Relaxed structures: Ti3Nb2C2N3

Films of Ti3Nb2C2N3 were cut with (001) or (110) faces. Each has the bulk's composition, and bare surfaces. Indices refer to the conventional cell of the ordered crystal (I4/mmm). The in-plane lattice was held at the bulk's, and all atoms relaxed.

The (001) surface of Ti3Nb2C2N3 (I4/mmm), 10.8 Å film, relaxed in r2SCAN:
10
Lattice="3.0731 0 0 0 3.0731 0 0 0 21.6999" pbc="T T F"
C 1.537 1.537 6.462
Ti 0 0 6.592
N 0 0 8.662
Nb 1.537 1.537 8.651
Ti 0 0 10.85
N 1.537 1.537 10.85
N 0 0 13.038
Nb 1.537 1.537 13.049
Ti 0 0 15.108
C 1.537 1.537 15.238

The (001) surface of Ti3Nb2C2N3 (I4/mmm), 10.8 Å film, relaxed in PBEsol:
10
Lattice="3.0509 0 0 0 3.0509 0 0 0 21.6999" pbc="T T F"
C 1.525 1.525 6.485
Ti 0 0 6.626
N 0 0 8.678
Nb 1.525 1.525 8.674
Ti 0 0 10.85
N 1.525 1.525 10.85
N 0 0 13.022
Nb 1.525 1.525 13.026
Ti 0 0 15.074
C 1.525 1.525 15.215

The (110) surface of Ti3Nb2C2N3 (I4/mmm), 8.6 Å film, relaxed in r2SCAN:
40
Lattice="11.0879 0.0001 0 -0.8518 4.2617 0 0 0 19.4721" pbc="T T F"
N 2.103 0.42 6.383
C 6.398 1.279 6.408
C 3.838 2.983 6.408
N 8.133 3.842 6.383
N -0.426 2.131 6.517
Ti 4.29 0.857 6.572
Nb 8.448 1.689 6.583
Nb 1.788 2.573 6.583
Ti 5.946 3.404 6.572
Ti 0 0 6.665
N 0 0 8.648
Nb 2.153 0.43 8.591
C 4.279 0.855 8.623
N 8.513 1.702 8.631
N 1.723 2.56 8.631
C 5.957 3.407 8.623
Nb 8.083 3.831 8.591
Ti 6.351 1.269 8.698
Ti -0.426 2.131 8.737
Ti 3.885 2.993 8.698
Ti 0 0 10.735
N 2.149 0.429 10.841
Ti 4.311 0.862 10.774
C 6.383 1.276 10.849
N -0.426 2.131 10.824
C 3.853 2.986 10.849
Ti 5.925 3.4 10.774
N 8.087 3.832 10.841
Nb 8.509 1.701 10.881
Nb 1.727 2.561 10.881
Ti -0.426 2.131 12.807
Nb 2.214 0.442 12.889
Ti 6.372 1.274 12.901
Ti 3.864 2.988 12.901
Nb 8.022 3.819 12.889
N 0 0 12.955
C 4.264 0.852 13.064
N 8.559 1.711 13.089
N 1.677 2.551 13.089
C 5.972 3.41 13.064

The (110) surface of Ti3Nb2C2N3 (I4/mmm), 8.6 Å film, relaxed in PBEsol:
40
Lattice="11.0116 0.0009 0 -0.8456 4.231 0 0 0 19.4721" pbc="T T F"
N 2.094 0.418 6.409
C 6.349 1.269 6.437
C 3.817 2.963 6.437
N 8.072 3.813 6.409
N -0.423 2.115 6.513
Ti 4.252 0.85 6.593
Nb 8.412 1.681 6.611
Nb 1.754 2.551 6.611
Ti 5.914 3.382 6.593
Ti 0 0 6.681
Nb 2.136 0.427 8.615
C 4.252 0.85 8.634
N 8.452 1.689 8.644
N 1.714 2.542 8.644
C 5.914 3.382 8.634
Nb 8.03 3.805 8.615
N 0 0 8.655
Ti 6.314 1.262 8.7
Ti -0.423 2.115 8.737
Ti 3.852 2.97 8.7
Ti 0 0 10.735
N 2.136 0.427 10.828
Ti 4.275 0.854 10.772
C 6.337 1.266 10.838
N -0.423 2.115 10.817
C 3.829 2.965 10.838
Ti 5.891 3.377 10.772
N 8.029 3.805 10.828
Nb 8.453 1.689 10.857
Nb 1.713 2.542 10.857
Ti -0.423 2.115 12.791
Nb 2.177 0.435 12.862
Ti 6.337 1.267 12.879
Ti 3.829 2.965 12.879
Nb 7.989 3.797 12.862
N 0 0 12.959
C 4.24 0.847 13.035
C 5.926 3.384 13.035
N 8.495 1.698 13.063
N 1.671 2.534 13.063
